Relaxed structures: InGaP2

In InGaP2, every In atom was replaced by B or Al. Each began in the structure of InGaP2, and the atoms and the lattice relaxed within its symmetry.

InGaP2 (P-4m2), relaxed in PBE (VASP):
{"group": "P-4m2", "cell": {"a": 4.044, "c": 11.518}, "sites": [["Ga", "2g", 0, 0.5, 0.3844], ["In", "2g", 0, 0.5, 0.8656], ["P", "1b", 0.5, 0.5, 0], ["P", "1c", 0.5, 0.5, 0.5], ["P", "2e", 0, 0, 0.2699]]}

InGaP2 (P-4m2), relaxed in r2SCAN (GPAW):
{"group": "P-4m2", "cell": {"a": 4.013, "c": 11.432}, "sites": [["Ga", "2g", 0, 0.5, 0.3841], ["In", "2g", 0, 0.5, 0.8659], ["P", "1b", 0.5, 0.5, 0], ["P", "1c", 0.5, 0.5, 0.5], ["P", "2e", 0, 0, 0.2691]]}

GaBP2 (P-4m2), relaxed in r2SCAN (GPAW):
{"group": "P-4m2", "cell": {"a": 3.505, "c": 10.314}, "sites": [["B", "2g", 0, 0.5, 0.894], ["Ga", "2g", 0, 0.5, 0.3566], ["P", "1b", 0.5, 0.5, 0], ["P", "1c", 0.5, 0.5, 0.5], ["P", "2e", 0, 0, 0.2104]]}

AlGaP2 (P-4m2), relaxed in PBE (VASP):
{"group": "P-4m2", "cell": {"a": 3.897, "c": 10.995}, "sites": [["Al", "2g", 0, 0.5, 0.875], ["Ga", "2g", 0, 0.5, 0.375], ["P", "1b", 0.5, 0.5, 0], ["P", "1c", 0.5, 0.5, 0.5], ["P", "2e", 0, 0, 0.2494]]}
